Relaxed structures from a DFT study of Sb on Si's site in Si3N4 (P31c)

They can include metastable forms and reference structures, such as a clean host or a free molecule. Learned potentials proposed many of the starting structures, and made any amorphous part.

A periodic cell (N48SbSi35, charge -3), relaxed in r2SCAN:
84
Lattice="3.8763 -6.7139 5.6197 -7.7525 0 5.6197 -3.8763 -6.7139 -5.6197" pbc="T T T"
N -3.879 -6.713 -3.993
N -2.695 -8.833 -2.666
N -6.336 -6.685 -2.587
N -2.6 -4.629 -2.564
N -8.718 -6.369 -1.268
N -1.048 -6.409 -1.273
N -1.147 -2.657 -1.26
N -4.97 -9.331 -1.222
Si -3.498 -8.368 -1.165
N -3.921 -6.658 -1.224
Si -5.526 -6.105 -1.163
N -5.672 -4.376 -1.172
Si -2.57 -5.596 -1.139
Sb -1.603 -10.541 -0.214
Si -6.163 -9.627 0.025
Si -0.462 -7.458 0.027
Si -7.93 -7.242 -0.014
Si -5.264 -3.247 0.044
Si -2.306 -2.881 0.026
N -2.477 -8.299 0.171
N -6.31 -6.704 0.247
N -2.67 -4.576 0.258
N -8.758 -7.04 1.514
N -5.561 -9.002 1.552
Si -10.309 -7.821 1.581
N -1.013 -6.986 1.643
N -5.038 -4.054 1.555
N -1.668 -2.341 1.574
Si 0.303 -11.715 1.665
Si -2.566 -7.71 1.71
Si -5.512 -7.265 1.676
Si -3.567 -4.96 1.701
Si -1.627 -0.592 1.654
N -1.036 -10.69 1.837
N -3.923 -6.626 1.759
N -3.815 -11.148 2.478
N -7.772 -4.497 2.468
N 0.023 -4.505 2.556
Si 1.6 -3.801 2.617
Si -4.094 -12.833 2.798
Si -5.193 -10.152 2.811
Si -8.002 -6.181 2.831
Si -6.222 -3.834 2.773
Si -9.119 -3.462 2.812
Si -2.279 -10.458 2.902
Si -0.18 -6.201 2.899
Si -1.307 -3.453 2.872
N -6.383 -11.357 3.027
N -6.566 -2.15 2.991
N -2.729 -8.785 3.058
N 1.359 -6.903 3.141
N -6.368 -6.707 3.052
N -2.634 -4.56 3.094
N -5.599 -4.4 4.277
N -5.029 -9.347 4.36
N -1.057 -6.39 4.41
Si -7.438 -1.716 4.418
Si -6.389 -12.309 4.48
Si -3.608 -8.373 4.487
N -3.93 -6.68 4.516
Si -5.589 -6.148 4.512
Si 2.381 -6.11 4.455
Si -2.595 -5.553 4.552
N -7.774 -9.082 5.238
N -3.805 -2.179 5.174
N -0.024 -8.975 5.328
Si -5.182 -3.18 5.426
Si -6.207 -9.637 5.622
Si -0.22 -7.28 5.642
N 1.435 -6.869 5.83
N -6.445 -6.822 5.847
N -6.466 -2.067 5.756
N -6.448 -11.336 5.898
N -2.649 -8.783 5.855
N -2.709 -4.558 5.926
N -5.073 -3.923 6.89
N -5.575 -9.065 7.154
N -1.041 -7.01 7.174
Si -2.614 -7.772 7.269
Si -5.598 -7.332 7.292
N -3.964 -6.705 7.286
Si -3.821 -4.943 7.52
N -5.004 -4.795 8.971
N -3.773 -6.769 10.074

A periodic cell (N48SbSi35, charge -3), relaxed in r2SCAN:
84
Lattice="3.8763 -6.7139 5.6197 -7.7525 0 5.6197 -3.8763 -6.7139 -5.6197" pbc="T T T"
N -3.868 -6.694 -4.032
N -2.622 -8.752 -2.671
N -6.326 -6.7 -2.604
N -2.614 -4.597 -2.618
N -1.425 -11.354 -1.435
N -5.162 -9.207 -1.343
N -8.778 -6.417 -1.27
N -1.011 -6.349 -1.276
N -1.135 -2.653 -1.299
Si -3.502 -8.489 -1.202
N -3.863 -6.707 -1.211
Si -5.47 -6.151 -1.177
Si -2.562 -5.591 -1.194
N -5.585 -4.41 -1.174
Sb -2.922 -10.71 -0.057
Si -6.195 -9.574 -0.013
Si -0.218 -7.315 -0.03
Si -7.954 -7.249 -0.003
Si -5.227 -3.269 0.04
Si -2.289 -2.892 -0.014
N -6.302 -6.752 0.215
N -2.673 -4.574 0.21
N -2.765 -8.655 0.308
N -5.577 -9.033 1.55
N -8.755 -6.972 1.506
N -1.021 -6.98 1.528
N -1.67 -2.325 1.515
Si 0.25 -11.671 1.615
Si -10.295 -7.782 1.586
Si -3.547 -5.002 1.65
N -5.005 -4.067 1.565
Si -1.601 -0.581 1.63
N -1.196 -10.87 1.691
Si -2.532 -7.797 1.696
Si -5.484 -7.29 1.653
N -3.879 -6.672 1.719
N -7.726 -4.466 2.478
N 0.015 -4.469 2.509
N -3.862 -11.16 2.671
Si -4.083 -12.853 2.84
Si -7.969 -6.151 2.818
Si -0.19 -6.162 2.788
Si -6.16 -3.828 2.817
Si -9.104 -3.449 2.761
Si -1.342 -3.431 2.814
Si -2.254 -10.516 2.905
Si -5.229 -10.142 2.857
N -6.472 -11.341 3.016
N 1.389 -6.847 3.01
N -6.315 -6.662 3.025
N -2.621 -4.593 3.033
Si 1.582 -3.754 2.983
N -6.501 -2.145 3.016
N -2.635 -8.815 3.093
N -1.022 -6.416 4.336
N -5.025 -9.318 4.363
Si 2.327 -6.287 4.351
N -5.554 -4.385 4.353
Si -7.396 -1.762 4.44
Si -6.455 -12.302 4.465
Si -3.571 -8.409 4.482
N -3.871 -6.701 4.487
Si -5.508 -6.122 4.474
Si -2.551 -5.583 4.459
N -7.694 -8.855 5.148
N -0.001 -8.963 5.316
N -3.895 -2.225 5.329
Si -6.296 -9.576 5.576
Si -0.199 -7.27 5.607
Si -5.224 -3.28 5.666
N -6.532 -11.296 5.837
N 1.48 -6.844 5.774
N -2.68 -4.56 5.836
N -6.497 -2.129 5.831
N -2.617 -8.806 5.866
N -6.329 -6.64 5.868
N -5.539 -9.042 7.108
N -1.002 -6.99 7.15
Si -5.516 -7.316 7.221
N -5.037 -4.058 7.188
Si -2.546 -7.809 7.276
N -3.877 -6.704 7.276
Si -3.592 -4.984 7.285
N -3.803 -6.813 10.045

A periodic cell (N96SbSi71, charge -3), relaxed in r2SCAN:
168
Lattice="0 13.4278 0 11.6288 6.7139 0 -3.8763 6.7139 -11.2395" pbc="T T T"
Si -1.345 16.85 -11.225
Si 2.518 23.577 -11.234
N 5.35 13.289 -11.083
N -2.659 8.835 -11.004
N 1.256 11.325 -11.01
N -2.46 13.514 -10.972
N 1.198 15.575 -11.034
N -2.636 17.974 -11
N 1.429 20.118 -11.021
N 5.066 22.279 -11.021
N 4.995 18.195 -10.942
N 2.715 9.356 -9.694
N -1.701 11.124 -9.73
N 2.869 13.144 -9.709
N -1.144 16.05 -9.688
N 2.165 17.82 -9.692
N -1.026 19.828 -9.71
N 6.741 19.855 -9.693
N 6.065 24.527 -9.705
Si 1.33 12.32 -9.594
Si 6.138 12.846 -9.604
Si -1.637 12.853 -9.614
N 0.012 13.433 -9.585
N 7.761 13.413 -9.608
Si 0.324 15.132 -9.594
Si 7.992 15.165 -9.619
Si -2.563 19.019 -9.61
Si 2.258 19.565 -9.595
Si 4.183 21.857 -9.588
N 6.537 15.947 -9.548
Si 5.211 19.052 -9.547
N 3.863 20.184 -9.513
N 0.002 8.961 -8.754
N 7.762 22.386 -8.726
Si -1.371 9.992 -8.474
N 3.861 15.683 -8.531
Si -0.231 7.275 -8.442
Si 1.563 9.613 -8.431
Si 3.653 13.982 -8.392
Si -2.296 16.322 -8.421
Si 2.507 16.72 -8.381
Si 7.548 20.691 -8.442
Si 6.408 23.413 -8.43
Si 5.484 16.33 -8.34
N -2.617 8.819 -8.233
N 1.22 11.303 -8.206
N 5.284 13.42 -8.205
N -2.44 13.455 -8.205
N 1.234 15.544 -8.193
N -2.666 18.008 -8.221
N 5.083 18.028 -8.15
N 1.411 20.168 -8.211
N 5.12 22.274 -8.202
N -1.028 7.029 -6.907
N 2.174 9.029 -6.899
N -1.165 10.803 -6.919
N 6.592 10.815 -6.905
N 2.815 13.697 -6.88
N -1.694 15.752 -6.882
N 2.678 17.571 -6.865
N 6.731 20.46 -6.899
Si 2.242 7.293 -6.789
Si 0.302 11.726 -6.794
Si 8.063 11.742 -6.81
N -0.01 13.427 -6.775
N 7.744 13.437 -6.809
Si -1.636 14.016 -6.786
Si 6.113 14.009 -6.785
Si 1.303 14.55 -6.766
Si 9.061 14.561 -6.816
N 6.033 15.734 -6.79
Si 4.176 18.451 -6.755
N 3.874 20.156 -6.754
Si 5.197 21.267 -6.79
N 3.868 11.177 -5.937
N -0.017 17.914 -5.924
N 7.74 17.903 -5.915
Si -0.223 6.178 -5.626
Si 2.516 10.15 -5.622
Si 5.45 10.54 -5.628
Si 3.641 12.861 -5.61
Si -1.372 16.875 -5.584
Si 6.387 16.873 -5.571
Si 9.319 17.239 -5.643
Si 1.545 17.258 -5.594
Si 7.52 19.594 -5.623
N 1.424 6.693 -5.402
N 5.087 8.852 -5.407
N 1.237 11.311 -5.405
N 8.999 11.352 -5.442
N 5.283 13.385 -5.41
N 1.181 15.568 -5.389
N 8.944 15.562 -5.417
N 5.104 18.029 -5.368
N 9.168 20.108 -5.413
N -1.196 2.645 -4.067
N -1.027 6.458 -4.115
N 2.72 9.318 -4.102
N 6.056 11.112 -4.106
N 2.839 13.113 -4.08
N 2.168 17.828 -4.067
N 9.974 17.791 -4.125
N 6.705 19.845 -4.099
Si 2.237 6.134 -3.965
N 3.87 6.709 -3.965
Si 4.194 8.406 -3.984
Si 1.302 12.304 -3.973
Si 9.068 12.354 -4.029
Si 6.114 12.846 -3.981
N -0.023 13.421 -3.974
N 7.729 13.454 -4.025
Si 8.059 15.14 -3.978
N 6.602 16.078 -4.041
Si 5.187 19.021 -3.954
Si 9.986 19.523 -4.004
Si 0.257 15.148 -3.948
N 0.013 8.94 -3.14
N 7.743 8.945 -3.135
N 3.877 15.673 -3.145
Si -0.229 7.256 -2.791
Si 7.543 7.259 -2.824
Si 1.583 9.575 -2.819
Si 6.391 9.993 -2.812
Si 3.642 13.992 -2.807
Si 5.438 16.32 -2.785
Si 2.516 16.692 -2.79
Si 10.287 16.676 -2.826
N 8.976 11.372 -2.678
N 1.43 6.758 -2.592
N 5.111 8.815 -2.599
Si 9.31 9.658 -2.646
N 1.232 11.258 -2.608
N 5.288 13.467 -2.61
N 1.27 15.501 -2.608
N 8.999 15.543 -2.602
N 5.091 18.011 -2.57
N 9.122 19.994 -2.617
N 10.184 8.783 -1.439
N 6.441 10.944 -1.358
N 2.746 4.044 -1.261
N 6.716 6.997 -1.291
Si 10.075 7.132 -1.268
N 2.209 9.029 -1.284
N 2.854 13.743 -1.272
N 10.606 13.781 -1.265
N 6.037 15.734 -1.257
N 10.486 17.482 -1.286
N 3.869 6.703 -1.156
Si 5.186 7.826 -1.172
Si 8.107 11.644 -1.202
Si 0.353 11.65 -1.167
N 0.072 13.316 -1.182
N 7.749 13.428 -1.211
Si 6.141 13.985 -1.18
Si 9.058 14.532 -1.169
Si 4.17 4.994 -1.15
Si 2.232 7.291 -1.14
Si 1.29 14.554 -1.147
N 0.062 4.566 -0.495
N 3.847 11.198 -0.288
N 7.745 17.888 -0.315
Sb 8.674 9.427 -0.075
Si 1.45 3.84 -0.043
Si 7.545 6.151 -0.015
Si 5.429 10.569 -0.021
Si 11.41 12.811 -0.025
Si 3.658 12.89 0
Si 9.326 17.247 -0.005

A periodic cell (N96SbSi71, charge -5), relaxed in r2SCAN:
168
Lattice="0 13.4278 0 11.6288 6.7139 0 -3.8763 6.7139 -11.2395" pbc="T T T"
Si 3.686 12.905 -11.231
Si 1.637 17.233 -11.213
Si 7.445 19.476 -11.234
Si 2.533 23.607 -11.229
Si 5.478 24.016 -11.21
N 5.332 13.421 -11.093
N -2.552 17.929 -11.055
N 5.186 18.427 -11.082
N -2.396 8.78 -10.99
N 1.228 11.304 -11.019
N -2.502 13.415 -11.013
N 1.23 15.549 -10.995
N 1.467 20.099 -11.036
N 5.075 22.307 -11.023
Sb 6.218 16.471 -10.809
N 2.714 9.375 -9.694
N -1.669 11.117 -9.723
N 2.791 13.139 -9.738
N 7.889 13.303 -9.743
N -1.148 16.015 -9.734
N 2.203 17.819 -9.669
Si -2.492 18.952 -9.651
N -0.939 19.75 -9.719
N 6.738 19.848 -9.652
N 6.094 24.597 -9.717
Si 1.291 12.307 -9.61
Si -1.665 12.84 -9.613
N -0.025 13.423 -9.588
Si 0.325 15.114 -9.563
Si 7.959 15.076 -9.624
Si 2.266 19.565 -9.582
Si 4.185 21.884 -9.589
Si 6.139 13.103 -9.511
Si 5.18 19.07 -9.549
N 3.852 20.215 -9.532
N 0.006 8.947 -8.753
N 6.405 14.757 -8.762
N 7.732 22.39 -8.764
N 3.799 15.587 -8.629
Si -1.374 9.969 -8.47
Si -2.321 16.302 -8.484
Si 5.436 16.258 -8.454
Si 6.389 23.468 -8.463
Si -0.223 7.257 -8.449
Si 1.557 9.621 -8.43
Si 3.582 13.884 -8.365
Si 2.522 16.673 -8.365
Si 7.532 20.71 -8.425
N -2.633 8.834 -8.241
N 1.19 11.302 -8.212
N -2.464 13.451 -8.206
N 1.186 15.555 -8.153
N -2.633 17.981 -8.235
N 4.957 18.045 -8.186
N 1.425 20.175 -8.203
N 5.114 22.292 -8.201
N 5.018 13.031 -8.069
Si 6.085 14.098 -7.051
N -1.701 15.742 -6.966
N -1.036 7.04 -6.916
N 2.17 9.052 -6.895
N -1.179 10.8 -6.923
N 6.613 10.788 -6.897
N 6.719 20.48 -6.886
Si 2.238 7.318 -6.779
Si 0.288 11.732 -6.789
Si 8.05 11.763 -6.848
N -0.043 13.423 -6.768
N 7.728 13.433 -6.829
N 2.734 13.693 -6.847
Si -1.652 14.015 -6.782
Si 9.031 14.552 -6.843
N 2.682 17.521 -6.84
Si 4.146 18.453 -6.758
Si 5.184 21.29 -6.783
Si 1.256 14.575 -6.689
N 5.857 15.829 -6.738
N 3.858 20.18 -6.731
N 0.022 17.959 -6.026
N 3.874 11.184 -5.896
N 7.722 17.912 -5.902
Si -1.343 16.945 -5.774
Si 9.299 17.23 -5.654
Si -0.224 6.19 -5.643
Si 2.517 10.177 -5.616
Si 5.462 10.562 -5.62
Si 3.684 12.894 -5.642
Si 6.336 16.897 -5.565
Si 1.528 17.206 -5.584
Si 7.502 19.6 -5.612
N 9.01 11.377 -5.486
N 5.32 13.422 -5.455
N 1.412 6.733 -5.389
N 5.095 8.867 -5.388
N 1.221 11.313 -5.401
N 8.945 15.551 -5.43
N 5.093 18.096 -5.358
N 9.146 20.124 -5.398
N 1.12 15.564 -5.314
N -1.218 2.751 -4.297
N -1.021 6.405 -4.099
N 2.717 9.327 -4.102
N 6.094 11.119 -4.082
N 2.852 13.117 -4.1
N 2.158 17.837 -4.075
N 9.964 17.774 -4.138
N 6.692 19.873 -4.087
Si 2.229 6.14 -3.973
Si 4.197 8.435 -3.968
Si 1.298 12.337 -3.982
Si 9.069 12.299 -4.02
Si 6.126 12.883 -4.045
N -0.059 13.411 -3.956
N 7.766 13.437 -4.011
Si 8.07 15.136 -3.993
N 6.628 16.101 -4.03
Si 5.176 19.058 -3.95
Si 9.965 19.5 -3.987
N 3.856 6.741 -3.936
Si 0.053 15.168 -3.685
N 0.012 8.933 -3.135
N 7.768 8.911 -3.085
N 3.919 15.683 -3.133
Si 9.36 9.588 -2.943
Si -0.231 7.25 -2.797
Si 7.546 7.211 -2.785
Si 1.581 9.585 -2.827
Si 6.44 9.989 -2.794
Si 3.661 13.985 -2.84
Si 5.468 16.344 -2.786
Si 2.542 16.688 -2.815
Si 10.293 16.69 -2.823
N 1.41 6.727 -2.588
N 5.125 8.848 -2.575
N 1.228 11.262 -2.62
N 8.941 11.272 -2.643
N 5.315 13.466 -2.628
N 1.368 15.472 -2.597
N 9.016 15.543 -2.609
N 5.101 18.034 -2.573
N 9.08 19.898 -2.577
N 10.457 8.633 -2.104
N 2.731 4.106 -1.3
N 6.704 7.007 -1.273
Si 10.093 7.197 -1.293
N 2.222 8.996 -1.312
N 6.646 10.804 -1.257
N 7.736 13.485 -1.252
N 2.912 13.663 -1.305
N 10.6 13.75 -1.275
N 6.051 15.76 -1.251
N 10.499 17.495 -1.285
Si 4.177 5.012 -1.161
Si 5.19 7.835 -1.155
Si 0.369 11.671 -1.162
Si 8.113 11.779 -1.187
N 0.099 13.341 -1.175
Si 6.125 14.02 -1.198
Si 9.072 14.566 -1.166
N 3.867 6.716 -1.146
Si 2.217 7.261 -1.148
Si 1.394 14.524 -1.13
N 0.042 4.435 -0.354
N 3.943 11.146 -0.333
N 7.758 17.921 -0.302
Si 1.566 3.761 -0.014
Si 2.598 10.101 -0.035
Si 3.712 12.836 -0.025

A periodic cell (N48SbSi35, charge -5), relaxed in r2SCAN:
84
Lattice="3.8763 -6.7139 5.6197 -7.7525 0 5.6197 -3.8763 -6.7139 -5.6197" pbc="T T T"
N -3.873 -6.709 -3.995
N -2.665 -8.774 -2.621
N -6.348 -6.696 -2.604
N -2.671 -4.576 -2.634
N -5.042 -9.268 -1.268
N -1.04 -6.32 -1.264
N -1.136 -2.677 -1.304
N -3.885 -6.65 -1.206
N -8.769 -6.397 -1.247
Si -5.504 -6.127 -1.182
Si -2.582 -5.514 -1.162
N -5.601 -4.398 -1.206
Si -3.503 -8.384 -1.143
Sb -2.841 -11.004 -0.091
Si -6.165 -9.631 0.022
Si -0.252 -7.301 -0.007
Si -7.943 -7.242 -0.008
Si -5.277 -3.284 0.04
Si -2.312 -2.687 0.019
N -6.304 -6.709 0.235
N -2.679 -4.494 0.221
N -2.725 -8.6 0.281
N -8.75 -7.015 1.525
Si 0.218 -11.687 1.587
N -1.261 -10.877 1.598
N -5.577 -9.004 1.568
Si -10.302 -7.823 1.605
N -1.017 -6.96 1.561
N -5.031 -4.072 1.559
N -1.612 -2.399 1.617
Si -2.543 -7.768 1.662
Si -5.482 -7.261 1.669
N -3.885 -6.628 1.739
Si -3.524 -4.956 1.661
Si -1.594 -0.667 1.687
N -7.767 -4.476 2.449
N 0.08 -4.514 2.592
N -3.815 -11.137 2.692
Si -4.125 -12.821 2.833
Si -5.186 -10.138 2.843
Si -7.986 -6.157 2.831
Si -6.203 -3.826 2.787
Si -9.138 -3.442 2.765
Si -2.252 -10.474 2.878
Si -0.168 -6.201 2.856
Si -1.268 -3.491 2.882
N -6.296 -11.411 2.968
N -6.332 -6.653 3.046
Si 1.695 -3.771 2.965
N -6.534 -2.144 2.999
N -2.646 -8.784 3.081
N 1.364 -6.924 3.089
N -2.599 -4.598 3.071
N -5.567 -4.367 4.298
Si -6.47 -12.297 4.449
N -5.031 -9.31 4.361
N -1.05 -6.439 4.372
Si 2.331 -6.119 4.403
Si -7.43 -1.74 4.427
Si -3.587 -8.386 4.481
N -3.891 -6.685 4.498
Si -5.523 -6.1 4.503
Si -2.565 -5.56 4.539
N -7.702 -8.834 5.132
N -3.823 -2.183 5.229
N -0.097 -8.995 5.29
Si -5.188 -3.2 5.534
Si -6.309 -9.566 5.565
Si -0.202 -7.3 5.63
N -6.561 -11.286 5.827
N 1.542 -7.313 5.755
N -6.475 -2.078 5.783
N -2.666 -8.82 5.873
N -6.356 -6.62 5.896
N -2.723 -4.558 5.894
N -5.077 -3.885 7.025
N -5.576 -9.046 7.103
N -1.016 -7.014 7.166
Si -2.591 -7.784 7.267
Si -5.548 -7.314 7.271
N -3.921 -6.713 7.28
Si -3.828 -4.94 7.576
N -4.804 -4.835 9.06
N -3.807 -6.806 10.107

A periodic cell (N96SbSi71, charge -5), relaxed in r2SCAN:
168
Lattice="0 13.4278 0 11.6288 6.7139 0 -3.8763 6.7139 -11.2395" pbc="T T T"
Si 1.624 17.252 -11.238
Si 2.47 23.545 -11.22
Si 5.435 24.162 -11.232
N 5.416 12.827 -11.124
N -2.672 8.841 -11.026
N 1.208 11.297 -10.989
N -2.462 13.511 -10.972
N 1.214 15.56 -11.018
N -2.595 17.968 -11.014
N 5.034 18.223 -10.979
N 1.452 20.106 -11.015
N 5.07 22.354 -11.014
N 2.696 9.338 -9.68
N -1.707 11.123 -9.747
N 2.862 13.118 -9.702
Si 7.959 15.16 -9.664
N -1.133 16.043 -9.708
N 2.183 17.823 -9.668
N -1.01 19.819 -9.713
N 6.757 19.832 -9.681
Si 1.32 12.308 -9.59
Si 6.148 12.763 -9.571
Si -1.64 12.851 -9.612
N 0.008 13.428 -9.584
N 7.756 13.41 -9.593
Si 0.334 15.124 -9.58
N 6.462 15.936 -9.627
Si -2.558 19.02 -9.632
Si 5.207 19.046 -9.588
Si 2.28 19.569 -9.586
Si 4.201 21.88 -9.601
N 6.107 24.463 -9.62
N 3.873 20.202 -9.508
N -0.016 8.961 -8.756
N 7.773 22.347 -8.716
Si -1.391 9.996 -8.485
N 3.849 15.676 -8.494
Si -2.299 16.315 -8.457
Si -0.226 7.272 -8.445
Si 1.551 9.607 -8.421
Si 3.637 13.974 -8.393
Si 5.45 16.341 -8.361
Si 2.503 16.716 -8.358
Si 7.561 20.659 -8.427
Si 6.426 23.359 -8.388
N -2.672 8.845 -8.258
N 1.21 11.295 -8.201
N -2.431 13.428 -8.186
N 5.28 13.426 -8.214
N 1.235 15.537 -8.181
N -2.674 18.003 -8.245
N 5.079 18.035 -8.164
N 1.417 20.178 -8.209
N 5.118 22.255 -8.18
N -1.04 7.06 -6.916
N 2.175 9.034 -6.891
N -1.165 10.798 -6.926
N 6.612 10.789 -6.876
N 2.81 13.687 -6.874
N -1.678 15.76 -6.942
N 2.684 17.574 -6.853
N 6.733 20.448 -6.888
Si 2.245 7.298 -6.781
Si 0.303 11.732 -6.786
Si 8.057 11.756 -6.832
N -0.005 13.426 -6.775
N 7.727 13.449 -6.83
Si -1.622 14.027 -6.768
Si 6.103 14.018 -6.794
Si 9.04 14.575 -6.84
N 6.057 15.748 -6.821
Si 4.176 18.446 -6.757
Si 5.198 21.253 -6.777
Si 1.297 14.575 -6.704
N 3.872 20.15 -6.738
N 0.023 17.976 -6.036
N 3.887 11.174 -5.926
N 7.754 17.912 -5.921
Si -1.339 16.954 -5.718
Si -0.22 6.202 -5.638
Si 2.525 10.157 -5.614
Si 5.465 10.53 -5.605
Si 3.644 12.863 -5.607
Si 6.405 16.881 -5.583
Si 1.529 17.226 -5.59
Si 9.331 17.242 -5.64
Si 7.536 19.602 -5.606
N 9.023 11.418 -5.493
N 1.422 6.735 -5.386
N 5.099 8.843 -5.393
N 1.246 11.31 -5.404
N 5.294 13.384 -5.41
N 1.152 15.578 -5.355
N 8.949 15.562 -5.433
N 5.117 18.031 -5.371
N 9.175 20.118 -5.394
N -1.212 2.825 -4.234
N -1.016 6.435 -4.104
N 2.74 9.325 -4.096
N 6.082 11.105 -4.086
N 2.852 13.105 -4.082
N 6.64 16.086 -4.053
N 2.171 17.84 -4.078
N 9.979 17.78 -4.127
N 6.711 19.852 -4.093
Si 2.239 6.14 -3.964
N 3.877 6.715 -3.954
Si 4.213 8.412 -3.962
Si 1.29 12.333 -3.974
Si 9.076 12.322 -4.016
Si 6.125 12.846 -3.975
N -0.036 13.408 -3.976
N 7.744 13.447 -4.023
Si 8.086 15.132 -3.984
Si 5.2 19.029 -3.955
Si 9.986 19.517 -3.956
Si 0.046 15.191 -3.67
N 0.027 8.936 -3.153
N 3.955 15.686 -3.198
N 7.795 8.918 -3.108
Si 7.579 7.23 -2.794
Si -0.225 7.259 -2.786
Si 1.592 9.586 -2.822
Si 6.467 9.975 -2.801
Si 3.625 14.023 -2.817
Si 5.482 16.335 -2.795
Si 2.58 16.678 -2.835
Si 10.305 16.682 -2.817
Si 9.431 9.637 -2.683
N 1.469 15.415 -2.66
N 1.434 6.756 -2.582
N 5.145 8.826 -2.584
N 1.246 11.265 -2.612
N 8.944 11.351 -2.647
N 5.286 13.454 -2.61
N 9.018 15.546 -2.61
N 5.113 18.02 -2.569
N 9.101 19.921 -2.562
N 10.688 8.569 -2.203
N 2.766 4.037 -1.29
N 6.714 6.974 -1.28
N 2.226 9.029 -1.293
N 6.567 10.887 -1.316
N 2.897 13.743 -1.256
N 10.607 13.799 -1.257
N 6.005 15.722 -1.256
N 10.517 17.456 -1.286
Si 4.177 4.995 -1.153
N 3.878 6.707 -1.152
Si 10.095 7.285 -1.228
Si 5.208 7.821 -1.162
Si 0.354 11.661 -1.17
Si 8.131 11.749 -1.165
N 7.753 13.484 -1.213
Si 6.128 13.99 -1.187
Si 1.31 14.542 -1.168
Si 2.239 7.292 -1.136
N 0.099 13.313 -1.113
Si 9.072 14.599 -1.137
N 0.081 4.568 -0.53
N 3.911 11.18 -0.297
N 7.649 17.84 -0.345
Si 1.466 3.837 -0.077
Sb 8.784 9.132 -0.097
Si 7.552 6.107 -0.013
Si 2.571 10.137 -0.003
Si 11.395 12.8 -0.026
Si 3.687 12.87 -0.005

A periodic cell (N48SbSi35, charge +1), relaxed in HSE06:
84
Lattice="3.8763 -6.7139 5.6197 -7.7525 0 5.6197 -3.8763 -6.7139 -5.6197" pbc="T T T"
N -3.864 -6.745 -3.963
N -2.657 -8.884 -2.581
N -6.333 -6.678 -2.584
N -2.591 -4.603 -2.583
N -1.727 -11.269 -1.453
N -5.049 -9.336 -1.295
N -8.789 -6.383 -1.26
N -1.028 -6.383 -1.271
N -1.157 -2.616 -1.269
Si -3.613 -8.388 -1.206
N -3.887 -6.689 -1.179
Si -5.521 -6.125 -1.15
N -5.594 -4.394 -1.222
Si -2.558 -5.578 -1.15
Sb -1.305 -10.045 -0.044
Si -6.183 -9.591 0
Si -7.979 -7.258 0.008
Si -0.192 -7.165 0.009
Si -5.222 -3.258 0.026
Si -2.308 -2.883 0.006
N -2.735 -8.754 0.227
N -6.337 -6.738 0.228
N -2.678 -4.568 0.227
N -5.567 -9.022 1.535
N -8.786 -7.011 1.541
N -1.04 -7.03 1.522
N -5.032 -4.079 1.543
N -1.691 -2.313 1.536
Si -10.296 -7.858 1.645
Si 0.354 -11.778 1.696
N -1.139 -10.89 1.694
Si -2.588 -7.8 1.667
Si -5.519 -7.289 1.653
N -3.897 -6.693 1.661
Si -3.574 -4.998 1.652
Si -1.634 -0.583 1.654
N -0.039 -4.505 2.448
N -3.881 -11.185 2.499
N -7.741 -4.473 2.497
Si 1.52 -3.857 2.699
Si -4.102 -12.87 2.821
Si -5.229 -10.15 2.805
Si -7.972 -6.153 2.814
Si -0.241 -6.188 2.813
Si -6.174 -3.82 2.807
Si -1.369 -3.451 2.799
Si -9.075 -3.433 2.82
Si -2.338 -10.54 2.894
N -6.519 -11.3 3.031
N -2.66 -8.841 3.033
N 1.38 -6.781 3.008
N -6.335 -6.69 3.041
N -2.638 -4.603 3.034
N -6.545 -2.138 3.031
N -4.991 -9.352 4.343
N -1.03 -6.405 4.35
N -5.548 -4.392 4.325
Si -6.455 -12.31 4.44
Si 2.231 -6.269 4.406
Si -5.492 -6.117 4.446
Si -3.542 -8.401 4.463
N -3.871 -6.709 4.464
Si -2.559 -5.583 4.46
Si -7.424 -1.723 4.462
N -7.613 -8.822 5.237
N 0.001 -8.946 5.316
N -3.872 -2.223 5.303
Si -6.105 -9.592 5.621
Si -0.233 -7.265 5.633
Si -5.206 -3.27 5.592
N -6.659 -11.253 5.814
N -2.616 -8.805 5.848
N 1.423 -6.742 5.84
N -2.666 -4.565 5.838
N -6.493 -2.129 5.843
N -6.308 -6.673 5.856
N -5.525 -9.034 7.145
N -5.038 -4.101 7.111
Si -5.494 -7.296 7.249
N -1.028 -7.008 7.165
Si -2.556 -7.826 7.277
N -3.874 -6.705 7.281
Si -3.563 -5.006 7.255
N -3.872 -6.742 10.078
